Computed properties of Ti3Mo5 (P4mm)

Ti3Mo5 was built from Ta3Mo5 (P4mm) by replacing Ta by Ti.

Our DFT code relaxed the cell in r2SCAN, with our DFT code's soft PAW datasets, plane waves to 500 eV, Gaussian smearing of 0.1 eV. A copy was also relaxed with PBEsol (our DFT code).

Computing times, on virtual CPUs of a shared AMD EPYC server
Method | k-points | One run
r2SCAN (our DFT code) | 12×12×3 | 56 s on 1 CPU
PBEsol (our DFT code) | 12×12×3 | 48 s on 1 CPU
LAK (VASP) | 12×12×3 | not given
HSE06 (our DFT code) | 10×10×3 | 66 s on 6 CPUs
HSEsol+SOC (our DFT code) | 10×10×3 | 2.7 min on 16 CPUs
One run is the wall time to compute the 8-atom cell from scratch, at fixed geometry with those k-points, plus any analysis of its bands, orbitals and charges, which differs between methods.

The resistivity is only the part that phonons cause in a perfect, ordered crystal, by the Boltzmann equation with harmonic phonons and no thermal expansion. In tests, half of 74 compounds measured 1.1 to 2 times r2SCAN's value, or 1.2 to 2.1 times PBEsol's, in part from their defects. A quarter measured more, carbides often several times as much, and a few about a third less than was computed. The mean over directions is the inverse of the mean conductivity, and is near a polycrystal's value.

The crystal is tetragonal (P4mm). Its primitive cell in JSON:
{"lattice_angstrom": [[3.1605, 0.0, 0.0], [0.0, 3.1605, 0.0], [0.0, 0.0, 12.7432]], "species": ["Mo", "Mo", "Mo", "Mo", "Mo", "Ti", "Ti", "Ti"], "fractional": [[0.0, 0.0, 0.5087], [0.0, 0.0, 0.7562], [0.5, 0.5, 0.1284], [0.5, 0.5, 0.6273], [0.5, 0.5, 0.8721], [0.0, 0.0, 0.0023], [0.0, 0.0, 0.2389], [0.5, 0.5, 0.3863]]}

At 0 K, r2SCAN finds no imaginary vibration in a supercell of 256 atoms.

Formation energy (eV/atom): r2SCAN gives −0.075, PBEsol gives −0.087
Volume per atom (Å³): r2SCAN gives 15.91, PBEsol gives 15.50
Resistivity from phonons at 300 K (mean over directions), in μΩ cm: r2SCAN gives 38.73, PBEsol gives 31.43
Bulk modulus (GPa): PBEsol gives 196

It has no band gap in r2SCAN, and the states at the Fermi level are mainly Ti d and Mo d. It has none in HSE06 or HSEsol+SOC either.